Crystal record: Ge2S2SeTe (Pm)

The starting structure is that of SnSSe (P3m1), with Sn replaced by Ge and half of the Se replaced by Te in one ordered arrangement.

Method
r2SCAN+D3(BJ): meta-GGA DFT (VASP), gave the structure
rev-vdW-DF2: plane-wave DFT (VASP), relaxed for itself

Computing times, on virtual CPUs of a shared Intel Xeon server
Method | k-points | One run
r2SCAN+D3(BJ) (VASP) | 7×12×6 | not given
r2SCAN+D3(BJ) (GPAW) | 7×12×6 | 3.3 min on 8 CPUs
rev-vdW-DF2 (VASP) | 7×12×6 | not given
LAK (VASP) | 7×12×6 | not given
HSE06+D3(BJ) (VASP) | 6×10×6 | not given
One run is the wall time to compute the 6-atom cell from scratch, at fixed geometry with those k-points, plus any analysis of its bands, orbitals and charges, which differs between methods. HSE06+D3(BJ) (VASP) takes its exact exchange from every second k-point along each axis.

The formation energy's elemental references include the S8 molecule. The density of states is a broadened average over interpolated bands, and can be 20% or more from the value at the Fermi level itself. The k-mesh alone can make changes of about 3% in the density of states, so its trend here is hardly resolved.

Structure
{"space_group": "Pm (No. 6)", "abc_angstrom": [6.297, 3.41, 6.386], "angles": [90, 90.07, 90], "sites": [["S", "1b", 0.7767, 0.5, 0.8223], ["S", "1a", 0.7588, 0, 0.3373], ["Ge", "1a", 0.9956, 0, 0.6706], ["Ge", "1b", 0.9664, 0.5, 0.1857], ["Se", "1b", 0.2243, 0.5, 0.4902], ["Te", "1a", 0.2781, 0, 0.9939]]}

Properties
Property | r2SCAN+D3(BJ) | rev-vdW-DF2
Formation energy (eV/atom) | −0.145 | −0.146
Volume per atom (Å³) | 22.86 | 22.87
Density of states at E_F (states/eV per atom) | 0.25 | 0.33

It has no band gap in r2SCAN+D3(BJ), and the states at the Fermi level are mainly Ge s, S p and Te p. It has none in HSE06+D3(BJ) either.